Relaxed structures: Cu2CoMnO4

Biaxial strain was applied to Cu2CoMnO4 in the (001) plane. Positive strain is tensile. The atoms and the rest of the lattice relaxed, so that the only stress is the imposed one.

Cu2CoMnO4 (I-4m2), -1% biaxial strain in the (001) plane, spin-polarized, relaxed in PBEsol (VASP):
{"group": "I-4m2", "cell": {"a": 4.018, "c": 9.234}, "sites": [["Co", "2c", 0, 0.5, 0.25], ["Cu", "2b", 0, 0, 0.5], ["Cu", "2d", 0, 0.5, 0.75], ["Mn", "2a", 0, 0, 0], ["O", "4e", 0, 0, 0.2149], ["O", "4f", 0, 0.5, 0.0402]]}

Cu2CoMnO4 (I-4m2), -0.5% biaxial strain in the (001) plane, spin-polarized, relaxed in PBEsol (VASP):
{"group": "I-4m2", "cell": {"a": 4.038, "c": 9.16}, "sites": [["Co", "2c", 0, 0.5, 0.25], ["Cu", "2b", 0, 0, 0.5], ["Cu", "2d", 0, 0.5, 0.75], ["Mn", "2a", 0, 0, 0], ["O", "4e", 0, 0, 0.2158], ["O", "4f", 0, 0.5, 0.0389]]}

Cu2CoMnO4 (I-4m2), +0.5% biaxial strain in the (001) plane, spin-polarized, relaxed in PBEsol (VASP):
{"group": "I-4m2", "cell": {"a": 4.078, "c": 9.032}, "sites": [["Co", "2c", 0, 0.5, 0.25], ["Cu", "2b", 0, 0, 0.5], ["Cu", "2d", 0, 0.5, 0.75], ["Mn", "2a", 0, 0, 0], ["O", "4e", 0, 0, 0.2175], ["O", "4f", 0, 0.5, 0.0361]]}

Cu2CoMnO4 (I-4m2), +1% biaxial strain in the (001) plane, spin-polarized, relaxed in PBEsol (VASP):
{"group": "I-4m2", "cell": {"a": 4.099, "c": 8.972}, "sites": [["Co", "2c", 0, 0.5, 0.25], ["Cu", "2b", 0, 0, 0.5], ["Cu", "2d", 0, 0.5, 0.75], ["Mn", "2a", 0, 0, 0], ["O", "4e", 0, 0, 0.2185], ["O", "4f", 0, 0.5, 0.0348]]}

Cu2CoMnO4 (I-4m2), +1% biaxial strain in the (001) plane, other dimensions held, spin-polarized, relaxed in PBEsol (VASP):
{"group": "I-4m2", "cell": {"a": 4.099, "c": 9.096}, "sites": [["Co", "2c", 0, 0.5, 0.25], ["Cu", "2b", 0, 0, 0.5], ["Cu", "2d", 0, 0.5, 0.75], ["Mn", "2a", 0, 0, 0], ["O", "4e", 0, 0, 0.2167], ["O", "4f", 0, 0.5, 0.0371]]}
